Relaxed structures: Sr2ZrTiO6

One point defect at a time was put into Sr2ZrTiO6: Sr vacancy; Zr-on-Sr antisite; Zr vacancy. The perfect cell has 40 atoms. Its lattice was held, and the atoms relaxed.

A neutral Sr vacancy in Sr2ZrTiO6 (I4/m), 40-atom cell, spin-polarized, relaxed in r2SCAN:
{"group": "I-4", "cell": {"a": 7.98, "c": 16.209}, "sites": [["O", "8g", 0.0041, 0.2142, 0.1269], ["O", "8g", 0.0043, 0.7211, 0.8722], ["O", "8g", 0.0108, 0.7074, 0.3757], ["O", "8g", 0.0116, 0.2307, 0.6332], ["O", "8g", 0.2371, 0.7613, 0.9952], ["O", "8g", 0.239, 0.2526, 0.2474], ["Sr", "2a", 0, 0, 0], ["Sr", "2c", 0, 0.5, 0.25], ["Sr", "2d", 0, 0.5, 0.75], ["Sr", "4e", 0, 0, 0.2461], ["Sr", "4f", 0, 0.5, 0.5021], ["Ti", "8g", 0.2481, 0.7493, 0.3756], ["Zr", "8g", 0.2429, 0.245, 0.3774]]}

A neutral Zr-on-Sr antisite in Sr2ZrTiO6 (I4/m), 40-atom cell, spin-polarized, relaxed in r2SCAN:
40
Lattice="0 5.6425 -5.6425 0 5.6425 5.6425 8.1045 -5.6425 0" pbc="T T T"
O 7.697 -1.315 -4.045
O 1.95 3.449 -2.942
Zr 2.292 5.556 -2.895
Sr 6.05 0.038 -2.792
Zr 4.078 2.814 -2.76
O 6.066 2.693 -2.486
O 0.703 6.541 -1.926
O 3.891 4.668 -1.732
O 4.024 -1.177 -1.56
O 7.915 -1.702 -1.245
O 0.158 9.6 -1.233
O 3.669 1.596 -1.111
O 3.798 7.255 -1.11
O 5.997 5.744 -0.261
O 6.072 0.326 -0.177
Sr 6.02 -2.847 -0.055
Ti 4.067 0.043 0.043
Sr 1.852 2.835 0.003
Zr 0.027 5.641 -0.038
Zr 8.049 5.648 0.009
Ti 4.002 5.663 0.007
Sr 6.191 2.872 0.067
Sr 2.084 8.564 0.084
O 2.109 5.374 0.171
O 1.974 -0.135 0.65
O 4.313 4.069 1.145
O 7.865 -3.973 1.219
O 4.302 -1.574 1.2
O 0.188 7.309 1.215
O 7.904 -1.237 1.575
O 3.983 6.839 1.609
O 3.902 0.992 1.854
O 2.01 2.989 2.534
Sr 1.985 5.553 2.736
Sr 6.072 -0.045 2.794
Ti 0.065 2.788 2.78
Zr 4.027 2.855 2.824
Ti 8.032 2.86 2.819
O 6.13 2.523 2.899
O 0.345 6.911 4.016

A neutral Zr-on-Sr antisite in Sr2ZrTiO6 (I4/m), 40-atom cell, spin-polarized, relaxed in PBEsol (doubtful):
40
Lattice="0 5.6102 -5.6102 0 5.6102 5.6102 8.0769 -5.6102 0" pbc="T T T"
O 4.05 1.162 -3.972
O 7.955 -1.116 -3.863
O 1.967 3.242 -3.002
Zr 2.054 5.363 -3.037
Sr 6.046 0.021 -2.783
Zr 4.08 2.795 -2.753
O 6.106 2.652 -2.487
O 0.685 6.522 -1.916
O 3.718 4.659 -1.746
O 4.024 -1.12 -1.54
O 7.964 -1.7 -1.189
O 0.092 9.482 -1.171
O 3.715 1.616 -1.077
O 3.938 7.278 -1.05
O 5.995 5.618 -0.218
O 5.995 0.304 -0.119
Sr 6.033 -2.846 -0.044
Ti 4.069 0.007 0.023
Sr 1.928 2.868 0.039
Zr 0.029 5.615 -0.024
Ti 3.97 5.631 0
Sr 2.044 8.419 0.016
Sr 6.132 2.861 0.065
O 2.066 5.456 0.265
O 2.03 -0.237 0.45
O 4.211 3.999 1.114
O 7.963 -3.917 1.177
O 4.331 -1.563 1.201
O 0.073 7.329 1.156
O 7.849 -1.215 1.64
O 3.739 0.982 1.818
O 1.963 3.072 2.616
Sr 5.967 -0.007 2.779
O 6.093 2.61 2.82
Ti 0.046 2.823 2.758
Zr 3.985 2.805 2.817
Ti 8.033 2.814 2.802
Sr 2.045 5.573 2.758
O 0.291 6.847 3.948
Zr 8.035 -0.001 5.58

A neutral Zr vacancy in Sr2ZrTiO6 (I4/m), 40-atom cell, spin-polarized, relaxed in r2SCAN:
{"group": "P-1", "cell": {"a": 7.98, "b": 7.98, "c": 9.875, "alpha": 113.83, "beta": 113.83, "gamma": 90.0}, "sites": [["O", "2i", 0.0061, 0.2891, 0.022], ["O", "2i", 0.0101, 0.2368, 0.4988], ["O", "2i", 0.0866, 0.1114, 0.7415], ["O", "2i", 0.1623, 0.6184, 0.7752], ["O", "2i", 0.2232, 0.9969, 0.0128], ["O", "2i", 0.2559, 0.5031, 0.4789], ["O", "2i", 0.2614, 0.0044, 0.5351], ["O", "2i", 0.2665, 0.496, 0.9654], ["O", "2i", 0.3429, 0.8293, 0.2476], ["O", "2i", 0.4028, 0.4021, 0.2518], ["O", "2i", 0.4663, 0.2387, 0.4635], ["O", "2i", 0.4874, 0.1925, 0.9578], ["Sr", "2i", 0.1035, 0.6185, 0.26], ["Sr", "2i", 0.1115, 0.1565, 0.2586], ["Sr", "2i", 0.351, 0.8402, 0.7305], ["Sr", "2i", 0.3587, 0.3651, 0.7271], ["Ti", "1b", 0, 0, 0.5], ["Ti", "1h", 0.5, 0.5, 0.5], ["Ti", "2i", 0.261, 0.7642, 0.0239], ["Zr", "1f", 0.5, 0, 0.5], ["Zr", "2i", 0.2495, 0.2472, 0.9957]]}

A neutral Zr vacancy in Sr2ZrTiO6 (I4/m), 40-atom cell, spin-polarized, relaxed in PBEsol:
{"group": "P-1", "cell": {"a": 7.934, "b": 7.934, "c": 9.834, "alpha": 113.79, "beta": 113.79, "gamma": 90.0}, "sites": [["O", "2i", 0.005, 0.297, 0.0225], ["O", "2i", 0.0212, 0.2442, 0.5152], ["O", "2i", 0.0915, 0.1018, 0.7436], ["O", "2i", 0.1622, 0.6475, 0.7782], ["O", "2i", 0.2242, 0.0035, 0.0286], ["O", "2i", 0.2537, 0.5106, 0.4761], ["O", "2i", 0.2587, 0.9986, 0.5312], ["O", "2i", 0.2752, 0.4921, 0.9762], ["O", "2i", 0.3497, 0.825, 0.2485], ["O", "2i", 0.4065, 0.4003, 0.2549], ["O", "2i", 0.4597, 0.239, 0.4636], ["O", "2i", 0.4898, 0.1926, 0.9642], ["Sr", "2i", 0.1018, 0.6227, 0.2568], ["Sr", "2i", 0.1064, 0.1672, 0.2645], ["Sr", "2i", 0.3522, 0.8413, 0.7274], ["Sr", "2i", 0.3607, 0.374, 0.7355], ["Ti", "1b", 0, 0, 0.5], ["Ti", "1h", 0.5, 0.5, 0.5], ["Ti", "2i", 0.2584, 0.7569, 0.0165], ["Zr", "1f", 0.5, 0, 0.5], ["Zr", "2i", 0.2505, 0.2457, 0.9998]]}
